Relaxed structures: GdVO4

Superlattices of GdVO4 and GdAsO4 were built with (001) interfaces. Each has n planes of V and then n of As, and n was varied. Each stands free: its atoms and lattice relaxed, so the two kinds of layer share one in-plane lattice. The two pure crystals are given unstrained, in the same structure.

GdVO4 (I41/amd), spin-polarized, relaxed in PBEsol (our DFT code):
{"group": "I4_1/amd", "origin": 2, "cell": {"a": 7.187, "c": 6.293}, "sites": [["Gd", "4b", 0, 0.25, 0.375], ["O", "16h", 0, 0.0669, 0.7019], ["V", "4a", 0, 0.25, 0.875]]}

GdVO4 (I41/amd), spin-polarized, relaxed in r2SCAN (VASP):
{"group": "I4_1/amd", "origin": 2, "cell": {"a": 7.216, "c": 6.351}, "sites": [["Gd", "4b", 0, 0.25, 0.375], ["O", "16h", 0, 0.0672, 0.7029], ["V", "4a", 0, 0.25, 0.875]]}

Gd2VAsO8 (I-4m2), 1 + 1 superlattice, spin-polarized, relaxed in r2SCAN (VASP):
{"group": "I-4m2", "cell": {"a": 7.187, "c": 6.365}, "sites": [["As", "2b", 0, 0, 0.5], ["Gd", "2a", 0, 0, 0], ["Gd", "2d", 0, 0.5, 0.75], ["O", "8i", 0, 0.1806, 0.6718], ["O", "8i", 0, 0.3175, 0.0771], ["V", "2c", 0, 0.5, 0.25]]}

Gd2VAsO8 (Pmma), 2 + 2 superlattice, spin-polarized, relaxed in r2SCAN (VASP):
{"group": "Pmma", "cell": {"a": 7.186, "b": 7.187, "c": 6.365}, "sites": [["As", "2f", 0.25, 0.5, 0.629], ["Gd", "2e", 0.25, 0, 0.3807], ["Gd", "2f", 0.25, 0.5, 0.1302], ["O", "4i", 0.067, 0, 0.7057], ["O", "4j", 0.0696, 0.5, 0.8004], ["O", "4k", 0.25, 0.1828, 0.0512], ["O", "4k", 0.25, 0.3196, 0.4568], ["V", "2e", 0.25, 0, 0.8789]]}

GdAsO4 (I41/amd), spin-polarized, relaxed in PBEsol (our DFT code):
{"group": "I4_1/amd", "origin": 2, "cell": {"a": 7.138, "c": 6.338}, "sites": [["As", "4a", 0, 0.25, 0.875], ["Gd", "4b", 0, 0.25, 0.375], ["O", "16h", 0, 0.069, 0.701]]}

GdAsO4 (I41/amd), spin-polarized, relaxed in r2SCAN (VASP):
{"group": "I4_1/amd", "origin": 2, "cell": {"a": 7.158, "c": 6.377}, "sites": [["As", "4a", 0, 0.25, 0.875], ["Gd", "4b", 0, 0.25, 0.375], ["O", "16h", 0, 0.0693, 0.7028]]}
